Relaxed structures: Pt2Si3

The amount of Re in Pt2Si3 was varied, by putting it in place of one Pt atom in cells of 40 and 10 atoms. In each cell the atoms and the lattice relaxed.

Re substituting for Pt in Pt2Si3 (P63/mmc), 6.25% Re, relaxed in r2SCAN:
{"group": "P3m1", "cell": {"a": 7.792, "c": 12.089}, "sites": [["Pt", "1a", 0, 0, 0.3668], ["Pt", "1c", "2/3", "1/3", 0.6356], ["Pt", "1c", "2/3", "1/3", 0.8607], ["Pt", "3d", 0.0029, 0.5015, 0.1354], ["Pt", "3d", 0.1667, 0.3334, 0.8619], ["Pt", "3d", 0.1671, 0.3342, 0.6375], ["Pt", "3d", 0.5004, 0.0008, 0.361], ["Re", "1a", 0, 0, 0.1437], ["Si", "1a", 0, 0, 0.5655], ["Si", "1a", 0, 0, 0.9447], ["Si", "1b", "1/3", "2/3", 0.2437], ["Si", "1b", "1/3", "2/3", 0.7458], ["Si", "1c", "2/3", "1/3", 0.0628], ["Si", "1c", "2/3", "1/3", 0.4345], ["Si", "3d", 0.0001, 0.5001, 0.9355], ["Si", "3d", 0.0006, 0.5003, 0.5629], ["Si", "3d", 0.1621, 0.3242, 0.0632], ["Si", "3d", 0.1672, 0.3345, 0.4369], ["Si", "3d", 0.329, 0.1645, 0.2538], ["Si", "3d", 0.332, 0.166, 0.7506]]}

Re substituting for Pt in Pt2Si3 (P63/mmc), 6.25% Re, relaxed in PBEsol:
{"group": "P3m1", "cell": {"a": 7.779, "c": 12.047}, "sites": [["Pt", "1a", 0, 0, 0.3666], ["Pt", "1c", "2/3", "1/3", 0.6363], ["Pt", "1c", "2/3", "1/3", 0.8607], ["Pt", "3d", 0.0029, 0.5014, 0.1359], ["Pt", "3d", 0.1666, 0.3332, 0.8615], ["Pt", "3d", 0.1671, 0.3342, 0.6378], ["Pt", "3d", 0.5004, 0.0007, 0.3607], ["Re", "1a", 0, 0, 0.1442], ["Si", "1a", 0, 0, 0.5664], ["Si", "1a", 0, 0, 0.9437], ["Si", "1b", "1/3", "2/3", 0.2449], ["Si", "1b", "1/3", "2/3", 0.747], ["Si", "1c", "2/3", "1/3", 0.0641], ["Si", "1c", "2/3", "1/3", 0.4337], ["Si", "3d", 0.0002, 0.5001, 0.9347], ["Si", "3d", 0.0005, 0.5002, 0.5638], ["Si", "3d", 0.1624, 0.3247, 0.064], ["Si", "3d", 0.1673, 0.3346, 0.436], ["Si", "3d", 0.3294, 0.1647, 0.2525], ["Si", "3d", 0.3321, 0.166, 0.7506]]}

Re substituting for Pt in Pt2Si3 (P63/mmc), 25% Re, relaxed in r2SCAN:
10
Lattice="3.8382 0 0 -1.9191 3.324 0 0 0 12.3484" pbc="T T T"
Si 1.919 1.108 0.727
Re 0 2.216 1.744
Si 0 0 3.09
Pt 0 2.216 4.476
Si 1.919 1.108 5.432
Si 0 2.216 6.922
Pt 1.919 1.108 7.872
Si 0 0 9.228
Pt 1.919 1.108 10.588
Si 0 2.216 11.662

Re substituting for Pt in Pt2Si3 (P63/mmc), 25% Re, relaxed in PBEsol:
10
Lattice="3.8323 0 0 -1.9161 3.3189 0 0 0 12.3056" pbc="T T T"
Si 1.916 1.106 0.736
Re 0 2.213 1.743
Si 0 0 3.07
Pt 0 2.213 4.456
Si 1.916 1.106 5.4
Si 0 2.213 6.909
Pt 1.916 1.106 7.849
Si 0 0 9.205
Pt 1.916 1.106 10.549
Si 0 2.213 11.611
